Computed properties of Zr3Mo3N4 (R32)

The starting structure is that of Zr3N2 (R-3c), with half of the Zr replaced by Mo in one ordered arrangement.

Method
Structure relaxed by r2SCAN in a DFT program. Relaxed separately: the hybrid HSE06.

Computing times, on virtual CPUs of a shared AMD EPYC server
Method | k-points | One run
r2SCAN | 7×7×7 | 57 s on 1 CPU
r2SCAN+SOC | 7×7×7 | 5.1 min on 4 CPUs
HSE06 | 7×7×7 | 77 s on 6 CPUs
PBEsol+DMFT (w2dynamics) | 8×8×8 | not given
One run is the wall time to compute the 10-atom cell from scratch, at fixed geometry with those k-points, plus any analysis of its bands, orbitals and charges, which differs between methods. DMFT's k-points and times are for primitive cells, which can have fewer atoms, and one run covers its bands and all the iterations of its loop.

The resistivity is only the part that phonons cause in a perfect, ordered crystal, by the Boltzmann equation with harmonic phonons and no thermal expansion. In tests, half of 74 compounds measured 1.1 to 2 times r2SCAN's value, or 1.2 to 2.1 times PBEsol's, in part from their defects. A quarter measured more, carbides often several times as much, and a few about a third less than was computed. With a mean free path under about 3 nm a real metal's resistivity begins to saturate. That is left out, and may be why PBEsol puts titanium's and vanadium's about 25% high. Vanadium's is 60% high in r2SCAN, which makes its coupling too strong. The mean over directions is the inverse of the mean conductivity, and is near a polycrystal's value. HSE06 tends to make a metal's bands too wide and its moments too large, so a GGA is often nearer to measurement.

Structure
The crystal is trigonal (R32). Its primitive cell in POSCAR format:
Zr3Mo3N4
1.0
2.649 1.5294 5.2309
-2.649 1.5294 5.2309
0 -3.0588 5.2309
N Zr Mo
4 3 3
Direct
0.5815 0.5815 0.5815
0.4185 0.4185 0.4185
0.0975 0.0975 0.0975
0.9025 0.9025 0.9025
0.672 0.328 0
0.328 0 0.672
0 0.672 0.328
0.5 0.8245 0.1755
0.1755 0.5 0.8245
0.8245 0.1755 0.5

Properties
Property | r2SCAN | HSE06
Formation energy (eV/atom) | −0.960 | −0.883
Volume per atom (Å³) | 12.72 | 12.48
Resistivity from phonons at 300 K (mean over directions), in μΩ cm | 79 | n/a

It has no band gap in r2SCAN, and the states at the Fermi level are mainly Mo d and Zr d. It has none in HSE06 either. Dynamical mean-field theory (PBEsol+DMFT in w2dynamics; U = 3.7 eV and J = 0.53 eV on Mo d; a static U of 6 eV on N p) describes the paramagnet at 600 K. Such results depend on U and J, and some true Mott insulators stay metals. The paramagnet is a Fermi liquid. It has a mass enhancement of 1.1 and no large unscreened d moment.

Stability
At 0 K, r2SCAN finds no imaginary vibration in a supercell of 80 atoms.